Relaxed structures: GeSi5N8

One point defect at a time was put into GeSi5N8: N vacancy (site 3 of 8); N vacancy (site 4 of 8); N vacancy (site 8 of 8). The perfect cell has 28 atoms. Its lattice was held, and the atoms relaxed.

A neutral N vacancy (site 3 of 8) in GeSi5N8 (Pm), 28-atom cell, spin-polarized, relaxed in PBEsol (Quantum ESPRESSO):
27
Lattice="0 -5.8789 0 7.6798 0 0 -3.8263 2.9394 6.6859" pbc="T T T"
N 5.251 -2.939 0.201
N 5.268 0 0.203
Si 5.249 -4.404 1.161
Si 5.249 -1.474 1.161
Si 2.246 -4.4 1.581
Si 2.246 -1.479 1.581
N 1.431 0 2.048
N 1.426 -2.939 2.068
N -1.008 -4.406 2.189
N 3.874 -4.429 2.245
N -1.008 -1.472 2.189
N 3.874 -1.45 2.245
Si -0.19 -2.939 2.725
Si -0.185 0 2.686
Si 4.101 -1.489 3.978
Si 4.101 1.489 3.978
N 0.092 -2.939 4.436
N 4.887 -2.939 4.427
N -0.031 0 4.405
N 2.495 -1.441 4.708
N 2.495 1.441 4.708
Si 1.673 -2.939 5.145
Si 1.564 0 5.133
Ge -1.698 0 5.33
Ge -1.356 -2.939 5.569
N -1.471 -1.421 6.547
N -1.471 1.421 6.547

A neutral N vacancy (site 4 of 8) in GeSi5N8 (Pm), 28-atom cell, spin-polarized, relaxed in PBEsol (Quantum ESPRESSO):
27
Lattice="0 -5.8789 0 7.6798 0 0 -3.8263 2.9394 6.6859" pbc="T T T"
N 5.253 -2.936 0.181
N 5.253 -0.004 0.181
Si 5.218 -4.409 1.148
Si 5.252 -1.47 1.144
Si 2.232 -4.409 1.565
Si 2.233 -1.47 1.638
N 1.381 -2.933 2.019
N 1.381 -0.007 2.019
N -1.038 -4.409 2.182
N 3.838 -4.409 2.209
N -1.03 -1.47 2.189
N 3.861 -1.47 2.199
Si -0.237 -2.942 2.722
Si -0.237 0.002 2.722
Si 4.058 1.47 3.931
Si 4.082 -1.47 3.959
N 4.861 -2.951 4.406
N 0.061 -2.935 4.423
N 0.061 -0.004 4.423
N 4.861 0.012 4.406
N 2.485 -1.47 4.671
N 2.48 1.47 4.679
Si 1.642 -2.939 5.117
Si 1.642 0 5.117
Ge -1.378 -3.056 5.616
Ge -1.378 0.116 5.616
N -1.447 -1.47 6.549
